Relaxed structures from a DFT study of Si on Zn's site in ZnO (P63mc)

They can include metastable forms and reference structures, such as a clean host or a free molecule. Learned potentials proposed many of the starting structures, and made any amorphous part.

A periodic cell (O36SiZn35, charge +2), relaxed in r2SCAN:
72
Lattice="9.7064 0 0 4.8532 8.406 0 0 0 10.4233" pbc="T T T"
Zn 3.275 1.907 0.005
Zn 6.442 1.907 0.003
Si 9.707 1.863 0.018
Zn 8.055 4.688 0.006
Zn 11.377 4.682 0.005
Zn 6.472 7.428 0.005
Zn 12.964 7.423 0.004
Zn 9.72 7.48 0.034
O 9.714 1.871 1.677
O 3.229 1.87 1.956
O 6.485 1.868 1.954
O 4.857 4.67 1.96
O 8.097 4.659 1.957
O 11.325 4.66 1.956
O 6.468 7.481 1.956
O 9.71 7.471 1.996
O 12.952 7.48 1.955
Zn 1.661 0.912 2.614
Zn 4.855 0.936 2.62
Zn 8.051 0.909 2.612
Zn 3.246 3.739 2.623
Zn 6.465 3.737 2.62
Zn 9.711 3.78 2.616
Zn 4.855 6.529 2.62
Zn 8.088 6.534 2.621
Zn 11.329 6.534 2.62
O 1.611 0.943 4.559
O 4.86 0.947 4.588
O 8.108 0.944 4.556
O 3.237 3.735 4.59
O 6.488 3.735 4.587
O 9.713 3.724 4.561
O 8.093 6.539 4.589
O 11.34 6.536 4.589
O 4.862 6.55 4.587
Zn 3.241 1.87 5.218
Zn 6.481 1.872 5.218
Zn 9.714 1.871 5.209
Zn 4.865 4.675 5.195
Zn 8.098 4.675 5.219
Zn 11.331 4.672 5.219
Zn 6.481 7.476 5.218
Zn 9.719 7.478 5.201
Zn 12.951 7.477 5.218
O 3.219 1.853 7.215
O 6.489 1.854 7.215
O 9.708 1.865 7.194
O 4.856 4.668 7.174
O 8.108 4.661 7.216
O 11.306 4.659 7.216
O 6.478 7.489 7.215
O 9.71 7.471 7.182
O 12.941 7.49 7.215
Zn 1.608 0.935 7.786
Zn 4.853 0.922 7.797
Zn 8.099 0.936 7.786
Zn 3.245 3.737 7.782
Zn 6.463 3.737 7.784
Zn 9.705 3.722 7.781
Zn 4.854 6.527 7.782
Zn 8.101 6.541 7.797
Zn 11.316 6.539 7.798
O 4.858 0.935 9.791
O 3.237 3.736 9.767
O 6.49 3.737 9.768
O 4.866 6.55 9.767
O 8.104 6.543 9.793
O 11.329 6.539 9.793
O 1.366 1.088 9.901
O 8.346 1.081 9.897
O 9.715 3.436 9.903
Zn 4.864 4.674 10.41

A periodic cell (O70SiZn69, charge +2), relaxed in r2SCAN:
140
Lattice="9.7064 5.604 -5.2116 3.2355 11.208 5.2116 11.3242 -2.802 5.2116" pbc="T T T"
O 9.706 7.473 -3.549
O 8.107 4.684 -3.253
O 11.31 4.68 -3.25
Zn 6.476 3.732 -2.618
Zn 9.708 3.714 -2.591
Zn 8.051 6.516 -2.609
Zn 11.354 6.512 -2.606
O 8.109 6.55 -0.67
O 11.307 6.551 -0.667
O 9.71 9.319 -0.665
O 6.475 3.741 -0.647
O 9.711 3.737 -0.625
O 12.948 3.74 -0.629
O 16.223 3.739 -0.64
O 14.554 6.534 -0.647
O 12.945 9.342 -0.632
O 11.318 12.139 -0.647
Zn 3.258 1.907 0.007
Zn 6.454 1.872 -0.024
Zn 9.697 1.868 0.007
Zn 12.94 1.874 0.004
Zn 4.865 4.676 -0.015
Zn 8.092 4.674 -0.006
Zn 11.33 4.678 -0.001
Zn 14.573 4.668 -0.014
Zn 17.769 4.708 0.007
Zn 6.476 7.472 -0.006
Zn 9.708 7.473 0.026
Zn 12.944 7.475 -0.003
Zn 16.162 7.478 -0.017
Zn 8.098 10.275 0
Zn 11.328 10.275 -0.002
Zn 14.57 10.28 -0.005
Zn 12.94 13.059 -0.017
O 4.845 -0.932 1.973
O 3.206 1.873 1.956
O 6.453 1.87 1.954
O 9.715 1.858 2.006
O 12.932 1.861 2.004
O 16.191 1.875 1.959
O 1.608 4.642 1.956
O 4.846 4.665 1.956
O 8.09 4.672 1.965
O 11.326 4.679 1.971
O 14.566 4.671 1.966
O 17.816 4.678 1.959
O 6.473 7.472 1.965
O 9.704 7.471 1.983
O 12.94 7.471 1.969
O 16.178 7.469 1.962
O 19.414 7.454 1.96
O 8.097 10.271 1.971
O 11.322 10.274 1.969
O 14.561 10.275 1.977
O 17.796 10.265 1.967
O 9.709 13.081 1.964
O 12.94 13.078 1.962
O 16.17 13.081 1.968
Zn 11.324 0.925 2.55
Zn 4.845 0.934 2.591
Zn 8.063 0.943 2.574
Zn 14.581 0.945 2.574
Zn 3.248 3.743 2.619
Zn 6.47 3.74 2.587
Zn 9.707 3.747 2.588
Zn 16.176 3.74 2.594
Zn 12.944 3.751 2.589
Zn 4.856 6.534 2.587
Zn 8.083 6.535 2.607
Zn 11.328 6.545 2.612
Zn 14.558 6.543 2.6
Zn 17.776 6.55 2.62
Zn 21.023 6.577 2.607
Zn 6.48 9.334 2.588
Zn 9.715 9.34 2.612
Zn 12.942 9.341 2.6
Zn 16.176 9.338 2.604
Zn 19.405 9.343 2.606
Zn 8.102 12.136 2.588
Zn 11.327 12.139 2.6
Zn 14.558 12.142 2.605
Zn 17.781 12.133 2.6
Zn 16.178 14.935 2.606
O 8.094 0.93 4.558
O 14.552 0.929 4.557
O 6.476 3.734 4.564
O 9.725 3.697 4.572
O 12.919 3.694 4.572
O 16.184 3.735 4.565
O 4.854 6.543 4.564
O 8.085 6.535 4.581
O 11.327 6.535 4.591
O 14.556 6.528 4.586
O 17.798 6.541 4.587
O 3.235 9.346 4.558
O 9.705 9.344 4.592
O 12.939 9.339 4.587
O 16.183 9.331 4.591
O 19.419 9.343 4.582
O 6.447 9.375 4.572
O 8.04 12.143 4.572
O 11.313 12.145 4.586
O 17.79 12.139 4.59
O 14.555 12.15 4.593
O 21.056 12.181 4.571
O 9.958 -1.722 4.672
O 12.685 -1.72 4.675
O 11.324 0.635 4.676
Si 11.32 -0.938 5.21
Zn 9.659 1.872 5.219
Zn 12.986 1.868 5.218
Zn 8.091 4.664 5.2
Zn 11.321 4.671 5.208
Zn 14.556 4.654 5.188
Zn 6.468 7.476 5.2
Zn 9.701 7.469 5.209
Zn 12.944 7.472 5.211
Zn 16.173 7.464 5.219
Zn 4.833 10.229 5.221
Zn 8.088 10.27 5.208
Zn 11.326 10.276 5.211
Zn 14.563 10.274 5.177
Zn 17.8 10.269 5.215
Zn 21.035 10.287 5.196
Zn 22.67 13.035 5.218
Zn 19.409 13.074 5.192
O 11.321 4.661 7.184
O 14.552 4.653 7.166
O 9.696 7.467 7.19
O 12.942 7.486 7.213
O 16.173 7.484 7.217
O 11.336 10.267 7.213
O 14.561 10.275 7.183
O 17.783 10.268 7.215
Zn 12.938 3.727 7.803
Zn 11.313 6.531 7.796
Zn 14.555 6.511 7.785
Zn 9.695 9.334 7.796
Zn 12.95 9.345 7.762
Zn 16.17 9.344 7.764

A periodic cell (O36SiZn35, charge +2), relaxed in HSE06:
72
Lattice="9.7064 0 0 4.8532 8.406 0 0 0 10.4233" pbc="T T T"
Zn 3.275 1.909 0.014
Zn 6.447 1.91 0.014
Si 9.722 1.879 0.007
Zn 8.046 4.683 0.013
Zn 11.381 4.681 0.014
Zn 6.463 7.424 0.013
Zn 12.967 7.425 0.014
Zn 9.715 7.475 0.024
O 9.706 1.863 1.668
O 3.234 1.87 1.962
O 6.479 1.871 1.962
O 4.857 4.67 1.965
O 8.091 4.665 1.961
O 11.327 4.663 1.962
O 6.47 7.472 1.96
O 9.711 7.472 1.986
O 12.951 7.473 1.962
Zn 1.666 0.905 2.596
Zn 4.856 0.932 2.623
Zn 8.041 0.904 2.603
Zn 3.248 3.74 2.625
Zn 6.466 3.74 2.626
Zn 9.708 3.786 2.595
Zn 4.857 6.527 2.626
Zn 8.094 6.538 2.622
Zn 11.327 6.536 2.622
O 1.612 0.944 4.543
O 8.106 0.942 4.549
O 9.714 3.723 4.543
O 4.861 0.945 4.594
O 3.234 3.733 4.594
O 6.486 3.734 4.595
O 4.861 6.55 4.595
O 8.089 6.537 4.593
O 11.338 6.537 4.593
Zn 3.239 1.868 5.213
Zn 6.481 1.869 5.216
Zn 9.713 1.869 5.192
Zn 4.86 4.673 5.194
Zn 8.101 4.671 5.211
Zn 11.328 4.671 5.213
Zn 6.48 7.48 5.213
Zn 9.715 7.475 5.2
Zn 12.949 7.477 5.216
O 3.223 1.855 7.215
O 6.49 1.856 7.218
O 9.708 1.865 7.177
O 4.856 4.668 7.177
O 8.109 4.662 7.213
O 11.31 4.662 7.214
O 6.476 7.49 7.214
O 9.71 7.471 7.184
O 12.944 7.49 7.218
Zn 1.605 0.941 7.768
Zn 4.856 0.922 7.801
Zn 8.107 0.941 7.775
Zn 3.246 3.739 7.792
Zn 6.466 3.74 7.793
Zn 9.709 3.717 7.764
Zn 4.857 6.526 7.793
Zn 8.101 6.542 7.8
Zn 11.318 6.542 7.801
O 4.861 0.939 9.801
O 3.236 3.734 9.779
O 6.484 3.735 9.78
O 4.86 6.547 9.781
O 8.094 6.538 9.8
O 11.335 6.539 9.801
O 1.37 1.081 9.892
O 8.36 1.087 9.901
O 9.713 3.448 9.89
Zn 4.86 4.671 10.415

A periodic cell (O36SiZn35, charge +1, net moment 1 μB), relaxed in HSE06:
72
Lattice="9.7064 0 0 4.8532 8.406 0 0 0 10.4233" pbc="T T T"
Zn 3.271 1.902 0.011
Zn 6.447 1.904 0.01
Si 9.71 1.865 0.006
Zn 8.053 4.684 0.01
Zn 11.372 4.681 0.01
Zn 6.467 7.429 0.01
Zn 12.962 7.43 0.01
Zn 9.715 7.476 0.023
O 9.714 1.871 1.659
O 3.233 1.871 1.962
O 6.484 1.872 1.961
O 4.858 4.67 1.967
O 8.095 4.662 1.961
O 11.327 4.662 1.962
O 6.47 7.477 1.96
O 9.712 7.473 1.99
O 12.954 7.478 1.96
Zn 1.661 0.91 2.599
Zn 4.857 0.935 2.618
Zn 8.052 0.91 2.6
Zn 3.246 3.74 2.623
Zn 6.467 3.74 2.624
Zn 9.71 3.783 2.602
Zn 4.857 6.529 2.623
Zn 8.093 6.537 2.617
Zn 11.329 6.537 2.617
O 1.612 0.941 4.548
O 8.106 0.942 4.548
O 4.859 0.942 4.589
O 3.235 3.733 4.592
O 6.483 3.734 4.593
O 9.712 3.724 4.551
O 4.86 6.545 4.592
O 8.09 6.536 4.589
O 11.336 6.536 4.588
Zn 3.24 1.868 5.215
Zn 6.48 1.869 5.215
Zn 9.714 1.869 5.195
Zn 4.86 4.671 5.201
Zn 8.097 4.672 5.215
Zn 11.329 4.671 5.215
Zn 6.479 7.476 5.214
Zn 9.714 7.475 5.202
Zn 12.949 7.476 5.214
O 3.224 1.856 7.213
O 6.492 1.857 7.213
O 9.711 1.868 7.18
O 4.857 4.669 7.182
O 8.111 4.662 7.213
O 11.311 4.662 7.213
O 6.477 7.49 7.212
O 9.711 7.472 7.183
O 12.946 7.49 7.212
Zn 1.609 0.939 7.777
Zn 4.857 0.923 7.803
Zn 8.105 0.94 7.777
Zn 3.245 3.738 7.796
Zn 6.468 3.739 7.795
Zn 9.71 3.721 7.773
Zn 4.857 6.529 7.795
Zn 8.101 6.542 7.802
Zn 11.32 6.542 7.803
O 4.859 0.938 9.798
O 3.233 3.733 9.782
O 6.486 3.735 9.782
O 4.861 6.548 9.781
O 8.095 6.54 9.798
O 11.331 6.538 9.799
O 1.362 1.089 9.898
O 8.353 1.086 9.895
O 9.713 3.431 9.9
Zn 4.86 4.672 10.416

A periodic cell (O36SiZn35, charge +2), relaxed in DD-RSH-CAM:
72
Lattice="9.7064 0 0 4.8532 8.406 0 0 0 10.4233" pbc="T T T"
Zn 3.278 1.912 0.016
Zn 6.445 1.914 0.016
Si 9.707 1.863 0.011
Zn 8.046 4.678 0.015
Zn 11.384 4.681 0.015
Zn 6.458 7.427 0.015
Zn 12.971 7.425 0.016
Zn 9.714 7.474 0.021
O 9.714 1.871 1.656
O 3.233 1.87 1.963
O 6.48 1.871 1.963
O 4.856 4.669 1.97
O 8.092 4.663 1.962
O 11.327 4.662 1.963
O 6.47 7.474 1.962
O 9.71 7.471 1.988
O 12.952 7.474 1.963
Zn 1.669 0.905 2.593
Zn 4.857 0.932 2.619
Zn 8.044 0.905 2.591
Zn 3.247 3.74 2.626
Zn 6.466 3.741 2.626
Zn 9.709 3.79 2.594
Zn 4.857 6.527 2.626
Zn 8.094 6.538 2.619
Zn 11.326 6.538 2.619
O 1.614 0.941 4.544
O 8.106 0.942 4.542
O 9.713 3.726 4.545
O 4.861 0.941 4.591
O 3.237 3.735 4.595
O 6.484 3.735 4.595
O 4.86 6.547 4.595
O 8.092 6.538 4.591
O 11.336 6.538 4.592
Zn 3.242 1.869 5.211
Zn 6.48 1.869 5.211
Zn 9.713 1.87 5.182
Zn 4.861 4.672 5.204
Zn 8.097 4.672 5.211
Zn 11.33 4.672 5.211
Zn 6.479 7.475 5.211
Zn 9.714 7.474 5.208
Zn 12.949 7.476 5.211
O 3.221 1.855 7.216
O 6.492 1.856 7.216
O 9.71 1.868 7.168
O 4.856 4.669 7.187
O 8.112 4.66 7.216
O 11.308 4.66 7.216
O 6.476 7.492 7.216
O 9.71 7.471 7.194
O 12.944 7.491 7.216
Zn 1.602 0.944 7.763
Zn 4.856 0.925 7.8
Zn 8.111 0.943 7.761
Zn 3.245 3.738 7.793
Zn 6.468 3.739 7.793
Zn 9.71 3.713 7.763
Zn 4.857 6.529 7.793
Zn 8.098 6.541 7.8
Zn 11.321 6.541 7.8
O 4.862 0.939 9.802
O 3.237 3.735 9.783
O 6.484 3.737 9.782
O 4.862 6.545 9.783
O 8.092 6.538 9.803
O 11.335 6.539 9.802
O 1.357 1.097 9.901
O 8.357 1.089 9.895
O 9.717 3.423 9.903
Zn 4.861 4.672 10.417

A periodic cell (O36SiZn35, charge +1, net moment 1 μB), relaxed in DD-RSH-CAM:
72
Lattice="9.7064 0 0 4.8532 8.406 0 0 0 10.4233" pbc="T T T"
Zn 3.27 1.907 0.013
Zn 6.447 1.907 0.013
Si 9.713 1.872 0.014
Zn 8.048 4.679 0.013
Zn 11.376 4.678 0.013
Zn 6.46 7.427 0.013
Zn 12.965 7.427 0.013
Zn 9.713 7.474 0.021
O 9.711 1.866 1.662
O 3.235 1.872 1.964
O 6.482 1.872 1.964
O 4.859 4.67 1.969
O 8.094 4.664 1.963
O 11.329 4.663 1.964
O 6.471 7.475 1.963
O 9.712 7.473 1.99
O 12.954 7.476 1.964
Zn 1.667 0.907 2.593
Zn 4.858 0.933 2.618
Zn 8.046 0.906 2.596
Zn 3.249 3.741 2.624
Zn 6.467 3.741 2.624
Zn 9.711 3.787 2.593
Zn 4.858 6.527 2.623
Zn 8.095 6.539 2.617
Zn 11.328 6.538 2.617
O 1.612 0.941 4.544
O 8.105 0.941 4.547
O 9.712 3.723 4.545
O 4.859 0.941 4.591
O 3.235 3.733 4.594
O 6.482 3.734 4.595
O 4.859 6.545 4.594
O 8.09 6.536 4.59
O 11.335 6.536 4.59
Zn 3.239 1.868 5.213
Zn 6.479 1.868 5.214
Zn 9.713 1.869 5.189
Zn 4.859 4.671 5.204
Zn 8.097 4.671 5.212
Zn 11.328 4.67 5.212
Zn 6.478 7.475 5.212
Zn 9.713 7.474 5.205
Zn 12.948 7.475 5.213
O 3.224 1.857 7.215
O 6.493 1.858 7.216
O 9.712 1.868 7.172
O 4.858 4.67 7.186
O 8.111 4.662 7.214
O 11.312 4.662 7.213
O 6.477 7.492 7.214
O 9.712 7.473 7.189
O 12.946 7.492 7.215
Zn 1.606 0.943 7.767
Zn 4.858 0.925 7.802
Zn 8.11 0.943 7.77
Zn 3.246 3.739 7.794
Zn 6.47 3.74 7.794
Zn 9.711 3.717 7.764
Zn 4.858 6.53 7.794
Zn 8.101 6.543 7.801
Zn 11.322 6.542 7.801
O 4.859 0.938 9.8
O 3.235 3.734 9.781
O 6.483 3.735 9.781
O 4.859 6.545 9.781
O 8.092 6.538 9.8
O 11.332 6.537 9.8
O 1.354 1.091 9.897
O 8.364 1.09 9.9
O 9.713 3.429 9.896
Zn 4.859 4.671 10.417
